Tetragonal AuYO2 from first principles

AuYO2 was modelled from AuInO2 (P4mm; itself made from SnO by substitution) by replacing In by Y.

Method
We optimised the atoms and lattice with plane-wave rev-vdW-DF2 in VASP, keeping the symmetry. We then ran r2SCAN (VASP) on the result.

Computing times, on virtual CPUs of a shared server
Method | k-points | One run
rev-vdW-DF2 (VASP) | 10×10×11 | 93 s on 1 CPU
r2SCAN (VASP) | 10×10×11 | 3 min on 1 CPU
One run is the wall time to compute the 4-atom cell from scratch, at fixed geometry with those k-points, plus any analysis of its bands, orbitals and charges, which differs between methods.

A machine-learned potential finds that this structure, once disturbed, distorts and gains at least 515 meV per atom. The density of states is a broadened average over interpolated bands, and can be 20% or more from the value at the Fermi level itself. The orbitals' densities at the program's own Fermi level add up to more than the rev-vdW-DF2 density of states. Two such values in three are over 10% too low, and some by half. The Fermi velocity is from interpolated bands, which at times puts it 10 to 20% too low.

Structure
The crystal is tetragonal (P4mm). Its primitive cell in extended XYZ format, in Å:
4
Lattice="4.0706 0 0 0 4.0706 0 0 0 3.3966" pbc="T T T"
O 2.035 0 3.331
O 0 2.035 3.331
Y 2.035 2.035 2.331
Au 0 0 1.197

Properties
Formation energy (eV/atom): rev-vdW-DF2 gives −1.656
Volume per atom (Å³): rev-vdW-DF2 gives 14.07
Density of states at E_F (states/eV per atom): rev-vdW-DF2 gives 0.35, r2SCAN gives 0.26
Mean Fermi velocity (10⁵ m/s): rev-vdW-DF2 gives 2.3, r2SCAN gives 2.3

It has no band gap in rev-vdW-DF2, and the states at the Fermi level are mainly O p and Au d. Local-orbital LDA in the program SIESTA disagrees on the volume per atom, giving 12.77 Å³.